BaCaHf2O6 (Pm)

This crystal was built from BaCaTi2O6 (Pm; itself made from BaTiO3 by substitution) by replacing Ti by Hf.

We optimised the atoms and lattice with plane-wave PBEsol in VASP, keeping the symmetry. We then ran the hybrid HSE06 (VASP) and r2SCAN (Quantum ESPRESSO) on the result.

Computing times, on virtual CPUs of a shared server
Method | k-points | One run
PBEsol (VASP) | 7×5×5 | not given
r2SCAN (Quantum ESPRESSO) | 7×5×5 | 6.2 min on 16 CPUs
HSE06 (VASP) | 4×3×3 | not given
One run is the wall time to compute the 10-atom cell from scratch, at fixed geometry with those k-points, plus any analysis of its bands, orbitals and charges, which differs between methods.

A machine-learned potential finds that this structure, once disturbed, distorts and gains at least 19 meV per atom.

The crystal is monoclinic (Pm). Its primitive cell in POSCAR format:
BaCaHf2O6
1.0
4.1442 0 -0.0132
0 5.8137 0
-0.0419 0 5.8124
O Ca Hf Ba
6 1 2 1
Direct
0.4594 0.2453 0.2522
0.9855 0 0.5266
0.4594 0.7547 0.2522
0.4639 0.7531 0.76
0.9853 0.5 0.0055
0.4639 0.2469 0.76
0.1274 0 0.9854
0.5004 0 0.5038
0.5001 0.5 0.006
0.9969 0.5 0.506

Ca has 5 O at 2.40 to 2.72 Å; Hf has 6 O at 2.01 to 2.14 Å.

The machine-learned potential MACE-MPA-0 relaxes the crystal into a higher symmetry, or very nearly so.

Property | Method and value
Band gap (eV) | PBEsol gives 3.42, HSE06 gives 5.07, r2SCAN gives 3.84
Formation energy (eV/atom) | PBEsol gives −3.434
Volume per atom (Å³) | PBEsol gives 14.00
Harmonic-mean electron mass (m_e) | PBEsol gives 0.541

In PBEsol the gap is indirect; the valence edge is mainly O p; the conduction edge is mainly Hf d.